Crystal record: Al6P3As2Sb (P-4m2)

This crystal was derived from In6P3As2Sb (P-4m2; itself made from In2PAs by substitution) by replacing In by Al.

The geometry is from r2SCAN (our DFT code, 500 eV cutoff) under symmetry constraints. Single-point runs followed with the hybrid HSE06 (VASP).

Computing times, on virtual CPUs of a shared AMD EPYC server
Method | k-points | One run
r2SCAN (our DFT code) | 7×7×2 | 49 s on 1 CPU
mBJ (VASP) | 7×7×2 | not given
TM (VASP) | 7×7×2 | not given
HISS (our DFT code) | 4×4×1 | 55 s on 1 CPU
HSE06 (VASP) | 4×4×1 | not given
One run is the wall time to compute the 12-atom cell from scratch, at fixed geometry with those k-points, plus any analysis of its bands, orbitals and charges, which differs between methods.

Spin-orbit coupling is left out of the properties listed below, though the crystal holds Sb. The formation energy's elemental references include orthorhombic P. For the thermal conductivity, force constants were fitted to randomly displaced supercells, with k-meshes of their own, for the phonons' Boltzmann equation with three-phonon, four-phonon and isotope scattering. The crystal is perfect, ordered and at its 0 K volume, and conduction and scattering by electrons are left out. With r2SCAN or PBEsol, half of about 90 measured crystals came within a fifth and nine in ten within a factor of 2, not counting the softest and most anharmonic, for which no value is given. A random alloy can conduct several times less than an ordered one, and tens of times less if its masses differ widely. A learned potential lacks long-range dipole forces, and is typically 10 to 25% from DFT.

The crystal is tetragonal (P-4m2). Its primitive cell in POSCAR format:
Al6P3As2Sb
1.0
4.0011 0 0
0 4.0011 0
0 0 16.9729
P As Al Sb
3 2 6 1
Direct
0 0 0
0 0 0.3239
0 0 0.6761
0.5 0.5 0.8381
0.5 0.5 0.1619
0.5 0 0.0783
0 0.5 0.9217
0.5 0 0.4023
0 0.5 0.2455
0.5 0 0.7545
0 0.5 0.5977
0.5 0.5 0.5

At 0 K, r2SCAN finds no imaginary vibration at the zone centre.

Property | Method and value
Band gap (eV) | r2SCAN gives 0.94, HSE06 gives 1.26
Formation energy (eV/atom) | r2SCAN gives −0.593
Volume per atom (Å³) | r2SCAN gives 22.64
Mean lattice thermal conductivity at 300 K (W/(m K)) | r2SCAN gives 37.8

In r2SCAN the gap is indirect; the valence edge is mainly Sb p and Al p. TM in the program VASP disagrees on the formation energy, giving −0.373 eV/atom. PBEsol in our DFT code disagrees on the band gap, giving 0.54 eV.